Crystal record: VTiCN (R-3m)

The starting structure is that of TiN (Fm-3m), with 1/2 of the Ti replaced by V and 1/2 of the N replaced by C in one ordered arrangement.

Method
PBEsol: plane-wave DFT (our DFT code), gave the structure
HSE06: hybrid DFT (our DFT code), at the PBEsol geometry
SevenNet-l3i5: machine-learned potential, relaxed for itself
r2SCAN: meta-GGA DFT (our DFT code), relaxed for itself

Computing times, on virtual CPUs of a shared AMD EPYC server
Method | k-points | One run
PBEsol (our DFT code) | 15×15×15 | 41 s on 1 CPU
r2SCAN (our DFT code) | 15×15×15 | 70 s on 1 CPU
MGGAC (VASP) | 15×15×15 | not given
HSE03 (our DFT code) | 12×12×12 | 27 s on 16 CPUs
HSE06 (our DFT code) | 12×12×12 | 30 s on 16 CPUs
SevenNet-l3i5 | n/a | under 1 s on 1 CPU
PBEsol+DMFT (w2dynamics) | 14×14×14 | not given
One run is the wall time to compute the 8-atom cell from scratch, at fixed geometry with those k-points, plus any analysis of its bands, orbitals and charges, which differs between methods. DMFT's k-points and times are for primitive cells, which can have fewer atoms, and one run covers its bands and all the iterations of its loop.

The formation energy's elemental references include diamond-cubic C. HSE06 tends to make a metal's bands too wide and its moments too large, so a GGA is often nearer to measurement. The density of states is a broadened average over interpolated bands, and can be 20% or more from the value at the Fermi level itself.

Properties
Property | Method and value
Formation energy (eV/atom) | PBEsol gives −1.161, SevenNet-l3i5 gives −1.044, r2SCAN gives −1.210
Volume per atom (Å³) | PBEsol gives 9.07, SevenNet-l3i5 gives 9.28, r2SCAN gives 9.26
Bulk modulus (GPa) | PBEsol gives 307
Density of states at E_F (states/eV per atom) | PBEsol gives 0.44, HSE06 gives 0.33, r2SCAN gives 0.44
Shear modulus (GPa) | PBEsol gives 206
Debye temperature from elasticity (K) | PBEsol gives 949
Highest phonon at Γ (cm⁻¹) | PBEsol gives 710, SevenNet-l3i5 gives 673

It has no band gap in PBEsol, and the states at the Fermi level are mainly V d and Ti d. It has none in HSE03 or HSE06 either. Dynamical mean-field theory (PBEsol+DMFT in w2dynamics; U = 4.6 eV and J = 0.57 eV on Ti d; U = 5.8 eV and J = 0.64 eV on V d; a static U of 6 eV on N p) describes the paramagnet at 600 K. Such results depend on U and J, and some true Mott insulators stay metals. The paramagnet is a Fermi liquid. It has a mass enhancement of 1.3 and no large unscreened d moment.

Stability
At 0 K, SevenNet-l3i5 finds a vibration that is very soft or unstable.

Structure
The crystal is trigonal (R-3m). Its primitive cell in POSCAR format:
VTiCN
1.0
-2.9436 0 0
1.4718 -2.5493 0
1.4718 0.8498 9.6722
C N Ti V
2 2 2 2
Direct
0.495 0.7475 0.2425
0.505 0.2525 0.7575
0 0.5 0.5
0 0 0
0.7539 0.8769 0.6308
0.2461 0.1231 0.3692
0.7505 0.3752 0.1257
0.2495 0.6248 0.8743